Relaxed structures: IrAgCu2Al4

A uniaxial stress strained IrAgCu2Al4 along [0001]. Positive strain is tensile. Indices refer to the conventional cell of the ordered crystal (P3m1). The atoms and the rest of the lattice relaxed, so that the only stress is the imposed one.

IrAgCu2Al4 (P3m1), relaxed in PBEsol (GPAW):
{"group": "P3m1", "cell": {"a": 4.192, "c": 7.841}, "sites": [["Ag", "1b", "1/3", "2/3", 0.2247], ["Al", "1a", 0, 0, 0.6927], ["Al", "1b", "1/3", "2/3", 0.8916], ["Al", "1c", "2/3", "1/3", 0.0808], ["Al", "1c", "2/3", "1/3", 0.436], ["Cu", "1a", 0, 0, 0.3471], ["Cu", "1b", "1/3", "2/3", 0.5651], ["Ir", "1c", "2/3", "1/3", 0.7621]]}

IrAgCu2Al4 (P3m1), -1.6% uniaxial strain along [0001], relaxed in r2SCAN (VASP):
{"group": "P3m1", "cell": {"a": 4.21, "c": 7.718}, "sites": [["Ag", "1b", "1/3", "2/3", 0.2242], ["Al", "1a", 0, 0, 0.6931], ["Al", "1b", "1/3", "2/3", 0.8905], ["Al", "1c", "2/3", "1/3", 0.0815], ["Al", "1c", "2/3", "1/3", 0.4349], ["Cu", "1a", 0, 0, 0.3483], ["Cu", "1b", "1/3", "2/3", 0.565], ["Ir", "1c", "2/3", "1/3", 0.7625]]}

IrAgCu2Al4 (P3m1), -1.6% uniaxial strain along [0001], relaxed in PBEsol (GPAW):
{"group": "P3m1", "cell": {"a": 4.207, "c": 7.716}, "sites": [["Ag", "1b", "1/3", "2/3", 0.2255], ["Al", "1a", 0, 0, 0.6933], ["Al", "1b", "1/3", "2/3", 0.892], ["Al", "1c", "2/3", "1/3", 0.0823], ["Al", "1c", "2/3", "1/3", 0.4348], ["Cu", "1a", 0, 0, 0.3442], ["Cu", "1b", "1/3", "2/3", 0.566], ["Ir", "1c", "2/3", "1/3", 0.7619]]}

IrAgCu2Al4 (P3m1), -0.8% uniaxial strain along [0001], relaxed in r2SCAN (VASP):
{"group": "P3m1", "cell": {"a": 4.203, "c": 7.78}, "sites": [["Ag", "1b", "1/3", "2/3", 0.2238], ["Al", "1a", 0, 0, 0.6928], ["Al", "1b", "1/3", "2/3", 0.8903], ["Al", "1c", "2/3", "1/3", 0.0806], ["Al", "1c", "2/3", "1/3", 0.4354], ["Cu", "1a", 0, 0, 0.3501], ["Cu", "1b", "1/3", "2/3", 0.5645], ["Ir", "1c", "2/3", "1/3", 0.7625]]}

IrAgCu2Al4 (P3m1), -0.8% uniaxial strain along [0001], relaxed in PBEsol (GPAW):
{"group": "P3m1", "cell": {"a": 4.199, "c": 7.778}, "sites": [["Ag", "1b", "1/3", "2/3", 0.2251], ["Al", "1a", 0, 0, 0.693], ["Al", "1b", "1/3", "2/3", 0.8918], ["Al", "1c", "2/3", "1/3", 0.0815], ["Al", "1c", "2/3", "1/3", 0.4354], ["Cu", "1a", 0, 0, 0.3457], ["Cu", "1b", "1/3", "2/3", 0.5656], ["Ir", "1c", "2/3", "1/3", 0.762]]}

IrAgCu2Al4 (P3m1), +0.8% uniaxial strain along [0001], relaxed in r2SCAN (VASP):
{"group": "P3m1", "cell": {"a": 4.19, "c": 7.906}, "sites": [["Ag", "1b", "1/3", "2/3", 0.2232], ["Al", "1a", 0, 0, 0.6922], ["Al", "1b", "1/3", "2/3", 0.8898], ["Al", "1c", "2/3", "1/3", 0.0792], ["Al", "1c", "2/3", "1/3", 0.4366], ["Cu", "1a", 0, 0, 0.3524], ["Cu", "1b", "1/3", "2/3", 0.5639], ["Ir", "1c", "2/3", "1/3", 0.7628]]}

IrAgCu2Al4 (P3m1), +0.8% uniaxial strain along [0001], relaxed in PBEsol (GPAW):
{"group": "P3m1", "cell": {"a": 4.186, "c": 7.904}, "sites": [["Ag", "1b", "1/3", "2/3", 0.2243], ["Al", "1a", 0, 0, 0.6924], ["Al", "1b", "1/3", "2/3", 0.8913], ["Al", "1c", "2/3", "1/3", 0.0801], ["Al", "1c", "2/3", "1/3", 0.4366], ["Cu", "1a", 0, 0, 0.3484], ["Cu", "1b", "1/3", "2/3", 0.5647], ["Ir", "1c", "2/3", "1/3", 0.7622]]}

IrAgCu2Al4 (P3m1), +1.6% uniaxial strain along [0001], relaxed in r2SCAN (VASP):
{"group": "P3m1", "cell": {"a": 4.183, "c": 7.969}, "sites": [["Ag", "1b", "1/3", "2/3", 0.2228], ["Al", "1a", 0, 0, 0.692], ["Al", "1b", "1/3", "2/3", 0.8894], ["Al", "1c", "2/3", "1/3", 0.0782], ["Al", "1c", "2/3", "1/3", 0.4372], ["Cu", "1a", 0, 0, 0.3542], ["Cu", "1b", "1/3", "2/3", 0.5633], ["Ir", "1c", "2/3", "1/3", 0.7629]]}

IrAgCu2Al4 (P3m1), +1.6% uniaxial strain along [0001], relaxed in PBEsol (GPAW):
{"group": "P3m1", "cell": {"a": 4.178, "c": 7.967}, "sites": [["Ag", "1b", "1/3", "2/3", 0.2239], ["Al", "1a", 0, 0, 0.692], ["Al", "1b", "1/3", "2/3", 0.891], ["Al", "1c", "2/3", "1/3", 0.0793], ["Al", "1c", "2/3", "1/3", 0.4374], ["Cu", "1a", 0, 0, 0.3496], ["Cu", "1b", "1/3", "2/3", 0.5642], ["Ir", "1c", "2/3", "1/3", 0.7625]]}

IrAgCu2Al4 (P3m1), +1.6% uniaxial strain along [0001], other dimensions held, relaxed in r2SCAN (VASP):
{"group": "P3m1", "cell": {"a": 4.196, "c": 7.969}, "sites": [["Ag", "1b", "1/3", "2/3", 0.2227], ["Al", "1a", 0, 0, 0.6926], ["Al", "1b", "1/3", "2/3", 0.889], ["Al", "1c", "2/3", "1/3", 0.0779], ["Al", "1c", "2/3", "1/3", 0.437], ["Cu", "1a", 0, 0, 0.3548], ["Cu", "1b", "1/3", "2/3", 0.5634], ["Ir", "1c", "2/3", "1/3", 0.7626]]}

IrAgCu2Al4 (P3m1), +1.6% uniaxial strain along [0001], other dimensions held, relaxed in PBEsol (GPAW):
{"group": "P3m1", "cell": {"a": 4.192, "c": 7.967}, "sites": [["Ag", "1b", "1/3", "2/3", 0.224], ["Al", "1a", 0, 0, 0.6927], ["Al", "1b", "1/3", "2/3", 0.8906], ["Al", "1c", "2/3", "1/3", 0.0792], ["Al", "1c", "2/3", "1/3", 0.4372], ["Cu", "1a", 0, 0, 0.3498], ["Cu", "1b", "1/3", "2/3", 0.5643], ["Ir", "1c", "2/3", "1/3", 0.7622]]}
